Relaxed structures: Bi2FeAlO6

One point defect at a time was put into Bi2FeAlO6: Al vacancy; Fe vacancy; Bi vacancy (site 2 of 2). The perfect cell has 40 atoms. Its lattice was held, and the atoms relaxed.

A neutral Fe vacancy in Bi2FeAlO6 (R3), 40-atom cell, spin-polarized, not the ground state, relaxed in PBEsol (VASP):
{"group": "R3", "cell": {"a": 10.948, "c": 13.556}, "sites": [["Al", "3a", 0, 0, 0.723], ["Al", "9b", 0.161, 0.8242, 0.0511], ["Bi", "3a", 0, 0, 0.0055], ["Bi", "3a", 0, 0, 0.4879], ["Bi", "9b", 0.0016, 0.4996, 0.9907], ["Bi", "9b", 0.1806, 0.8186, 0.8236], ["Fe", "9b", 0.1684, 0.8303, 0.5518], ["O", "9b", 0.0046, 0.2187, 0.4416], ["O", "9b", 0.0062, 0.2873, 0.9433], ["O", "9b", 0.0067, 0.7278, 0.4658], ["O", "9b", 0.0553, 0.1757, 0.117], ["O", "9b", 0.0688, 0.9083, 0.6197], ["O", "9b", 0.1206, 0.6778, 0.6404], ["O", "9b", 0.1743, 0.0645, 0.788], ["O", "9b", 0.1933, 0.7215, 0.9588]]}

A neutral Bi vacancy (site 2 of 2) in Bi2FeAlO6 (R3), 40-atom cell, spin-polarized, not the ground state, relaxed in PBEsol (VASP):
{"group": "R3", "cell": {"a": 10.948, "c": 13.556}, "sites": [["Al", "3a", 0, 0, 0.7223], ["Al", "9b", 0.0158, 0.5047, 0.7208], ["Bi", "3a", 0, 0, 0.4919], ["Bi", "9b", 0.0025, 0.5022, 0.4933], ["Bi", "9b", 0.0084, 0.508, 0.9951], ["Fe", "3a", 0, 0, 0.2018], ["Fe", "9b", 0.1685, 0.8289, 0.5594], ["O", "9b", 0.0024, 0.2206, 0.4473], ["O", "9b", 0.0141, 0.7692, 0.9573], ["O", "9b", 0.0156, 0.2882, 0.9555], ["O", "9b", 0.0414, 0.1623, 0.1293], ["O", "9b", 0.0606, 0.6697, 0.1184], ["O", "9b", 0.0615, 0.9014, 0.6239], ["O", "9b", 0.1585, 0.1117, 0.279], ["O", "9b", 0.1738, 0.0642, 0.7886]]}
